Relaxed structures: Ni3Sb

One point defect at a time was put into Ni3Sb: Ni vacancy; Sb vacancy; O interstitial. The perfect cell has 32 atoms. Its lattice was held, and the atoms relaxed.

Ni3Sb (Pm-3n), relaxed in r2SCAN:
{"group": "Pm-3n", "cell": {"a": 4.678}, "sites": [["Ni", "6d", 0, 0.25, 0.5], ["Sb", "2a", 0, 0, 0]]}

Ni3Sb (Pm-3n), relaxed in PBEsol:
{"group": "Pm-3n", "cell": {"a": 4.662}, "sites": [["Ni", "6d", 0, 0.25, 0.5], ["Sb", "2a", 0, 0, 0]]}

Ni3Sb (Pm-3n), relaxed in r2SCAN+rVV10:
{"group": "Pm-3n", "cell": {"a": 4.661}, "sites": [["Ni", "6d", 0, 0.25, 0.5], ["Sb", "2a", 0, 0, 0]]}

A neutral Ni vacancy in Ni3Sb (Pm-3n), 32-atom cell, relaxed in r2SCAN:
{"group": "I-4m2", "cell": {"a": 9.356, "c": 9.356}, "sites": [["Ni", "2a", 0, 0, 0], ["Ni", "2c", 0, 0.5, 0.25], ["Ni", "2d", 0, 0.5, 0.75], ["Ni", "4e", 0, 0, 0.2631], ["Ni", "4f", 0, 0.5, 0.5001], ["Ni", "16j", 0.1245, 0.2493, 0.129], ["Ni", "16j", 0.1257, 0.2519, 0.6267], ["Sb", "8i", 0, 0.2476, 0.3811], ["Sb", "8i", 0, 0.2482, 0.8758]]}

A neutral Ni vacancy in Ni3Sb (Pm-3n), 32-atom cell, relaxed in PBEsol:
{"group": "I-4m2", "cell": {"a": 9.324, "c": 9.324}, "sites": [["Ni", "2b", 0, 0, 0.5], ["Ni", "2c", 0, 0.5, 0.25], ["Ni", "2d", 0, 0.5, 0.75], ["Ni", "4e", 0, 0, 0.237], ["Ni", "4f", 0, 0.5, 0.5001], ["Ni", "16j", 0.1245, 0.2505, 0.6298], ["Ni", "16j", 0.1257, 0.253, 0.1277], ["Sb", "8i", 0, 0.2462, 0.8824], ["Sb", "8i", 0, 0.2477, 0.3765]]}

A neutral Ni vacancy in Ni3Sb (Pm-3n), 32-atom cell, relaxed in r2SCAN+rVV10:
{"group": "I-4m2", "cell": {"a": 9.322, "c": 9.322}, "sites": [["Ni", "2a", 0, 0, 0], ["Ni", "2c", 0, 0.5, 0.25], ["Ni", "2d", 0, 0.5, 0.75], ["Ni", "4e", 0, 0, 0.2633], ["Ni", "4f", 0, 0.5, 0], ["Ni", "16j", 0.1245, 0.2497, 0.1292], ["Ni", "16j", 0.1257, 0.252, 0.627], ["Sb", "8i", 0, 0.2471, 0.3816], ["Sb", "8i", 0, 0.2481, 0.876]]}

A neutral Sb vacancy in Ni3Sb (Pm-3n), 32-atom cell, relaxed in r2SCAN:
{"group": "Im-3", "cell": {"a": 9.356}, "sites": [["Ni", "24g", 0, 0.1214, 0.2258], ["Ni", "24g", 0, 0.3733, 0.2536], ["Sb", "6b", 0, 0, 0.5], ["Sb", "8c", 0.25, 0.25, 0.25]]}

A neutral Sb vacancy in Ni3Sb (Pm-3n), 32-atom cell, relaxed in PBEsol:
{"group": "Im-3", "cell": {"a": 9.324}, "sites": [["Ni", "24g", 0, 0.1215, 0.2269], ["Ni", "24g", 0, 0.3735, 0.2542], ["Sb", "6b", 0, 0, 0.5], ["Sb", "8c", 0.25, 0.25, 0.25]]}

A neutral Sb vacancy in Ni3Sb (Pm-3n), 32-atom cell, relaxed in r2SCAN+rVV10:
{"group": "Im-3", "cell": {"a": 9.322}, "sites": [["Ni", "24g", 0, 0.1214, 0.2266], ["Ni", "24g", 0, 0.3734, 0.2532], ["Sb", "6b", 0, 0, 0.5], ["Sb", "8c", 0.25, 0.25, 0.25]]}

A neutral O interstitial in Ni3Sb (Pm-3n), 32-atom cell, relaxed in r2SCAN:
{"group": "R3", "cell": {"a": 13.231, "c": 8.102}, "sites": [["Ni", "9b", 0.006, 0.6264, 0.2586], ["Ni", "9b", 0.0199, 0.8217, 0.1056], ["Ni", "9b", 0.0346, 0.3339, 0.0761], ["Ni", "9b", 0.0373, 0.2041, 0.5797], ["Ni", "9b", 0.1354, 0.1183, 0.7105], ["Ni", "9b", 0.1615, 0.0105, 0.2266], ["Ni", "9b", 0.1689, 0.7168, 0.0807], ["Ni", "9b", 0.1723, 0.4352, 0.5903], ["O", "3a", 0, 0, 0.8127], ["Sb", "3a", 0, 0, 0.0628], ["Sb", "3a", 0, 0, 0.4512], ["Sb", "9b", 0.0079, 0.5058, 0.9965], ["Sb", "9b", 0.0317, 0.5176, 0.5147]]}

A neutral O interstitial in Ni3Sb (Pm-3n), 32-atom cell, relaxed in PBEsol:
{"group": "R3", "cell": {"a": 13.186, "c": 8.075}, "sites": [["Ni", "9b", 0.0056, 0.6264, 0.2586], ["Ni", "9b", 0.0195, 0.8211, 0.1078], ["Ni", "9b", 0.0341, 0.3336, 0.0752], ["Ni", "9b", 0.0375, 0.2058, 0.5812], ["Ni", "9b", 0.1359, 0.1181, 0.7075], ["Ni", "9b", 0.1619, 0.011, 0.2258], ["Ni", "9b", 0.1688, 0.7181, 0.0808], ["Ni", "9b", 0.1744, 0.4368, 0.592], ["O", "3a", 0, 0, 0.8083], ["Sb", "3a", 0, 0, 0.0602], ["Sb", "3a", 0, 0, 0.4488], ["Sb", "9b", 0.0087, 0.5063, 0.9979], ["Sb", "9b", 0.0335, 0.5186, 0.5159]]}

A neutral O interstitial in Ni3Sb (Pm-3n), 32-atom cell, relaxed in r2SCAN+rVV10:
{"group": "R3", "cell": {"a": 13.183, "c": 8.073}, "sites": [["Ni", "9b", 0.0056, 0.6263, 0.2585], ["Ni", "9b", 0.0203, 0.8219, 0.1058], ["Ni", "9b", 0.0342, 0.3335, 0.0765], ["Ni", "9b", 0.037, 0.2036, 0.5789], ["Ni", "9b", 0.1357, 0.1188, 0.7103], ["Ni", "9b", 0.1612, 0.0106, 0.2274], ["Ni", "9b", 0.1684, 0.717, 0.0805], ["Ni", "9b", 0.173, 0.4361, 0.5908], ["O", "3a", 0, 0, 0.8118], ["Sb", "3a", 0, 0, 0.062], ["Sb", "3a", 0, 0, 0.4506], ["Sb", "9b", 0.0079, 0.5058, 0.9968], ["Sb", "9b", 0.0319, 0.5175, 0.5145]]}
